Relaxed structures: Li

Films of Li with (0001) faces were cut to different thicknesses. Each has the bulk's composition, and bare surfaces. The in-plane lattice was held at the bulk's, and all atoms relaxed.

The (0001) surface of Li (P63/mmc), 5.0 Å film, relaxed in PBEsol (Quantum ESPRESSO):
2
Lattice="3.0527 0 0 -1.5264 2.6437 0 0 0 15.4944" pbc="T T F"
Li 0 1.762 6.586
Li 1.526 0.881 8.908

The (0001) surface of Li (P63/mmc), 5.0 Å film, relaxed in r2SCAN (GPAW):
2
Lattice="3.1032 0 0 -1.5516 2.6874 0 0 0 15.4944" pbc="T T F"
Li 0 1.792 6.571
Li 1.552 0.896 8.923

The (0001) surface of Li (P63/mmc), 10.0 Å film, relaxed in PBEsol (Quantum ESPRESSO):
4
Lattice="3.0527 0 0 -1.5264 2.6437 0 0 0 20.4833" pbc="T T F"
Li 0 1.762 6.612
Li 1.526 0.881 9.019
Li 0 1.762 11.464
Li 1.526 0.881 13.872

The (0001) surface of Li (P63/mmc), 10.0 Å film, relaxed in r2SCAN (GPAW):
4
Lattice="3.1032 0 0 -1.5516 2.6874 0 0 0 20.4833" pbc="T T F"
Li 0 1.792 6.564
Li 1.552 0.896 9.003
Li 0 1.792 11.48
Li 1.552 0.896 13.919

The (0001) surface of Li (P63/mmc), 15.0 Å film, relaxed in PBEsol (Quantum ESPRESSO):
6
Lattice="3.0527 0 0 -1.5264 2.6437 0 0 0 25.4721" pbc="T T F"
Li 0 1.762 6.636
Li 1.526 0.881 9.014
Li 0 1.762 11.485
Li 1.526 0.881 13.987
Li 0 1.762 16.458
Li 1.526 0.881 18.836

The (0001) surface of Li (P63/mmc), 15.0 Å film, relaxed in r2SCAN (GPAW):
6
Lattice="3.1032 0 0 -1.5516 2.6874 0 0 0 25.4721" pbc="T T F"
Li 0 1.792 6.561
Li 1.552 0.896 8.966
Li 0 1.792 11.469
Li 1.552 0.896 14.003
Li 0 1.792 16.506
Li 1.552 0.896 18.911

The (0001) surface of Li (P63/mmc), 20.0 Å film, relaxed in PBEsol (Quantum ESPRESSO):
8
Lattice="3.0527 0 0 -1.5264 2.6437 0 0 0 30.4609" pbc="T T F"
Li 0 1.762 6.652
Li 1.526 0.881 9.018
Li 0 1.762 11.487
Li 1.526 0.881 13.98
Li 0 1.762 16.481
Li 1.526 0.881 18.974
Li 0 1.762 21.443
Li 1.526 0.881 23.809

The (0001) surface of Li (P63/mmc), 20.0 Å film, relaxed in r2SCAN (GPAW):
8
Lattice="3.1032 0 0 -1.5516 2.6874 0 0 0 30.4609" pbc="T T F"
Li 0 1.792 6.594
Li 1.552 0.896 8.981
Li 0 1.792 11.47
Li 1.552 0.896 13.976
Li 0 1.792 16.485
Li 1.552 0.896 18.991
Li 0 1.792 21.48
Li 1.552 0.896 23.867
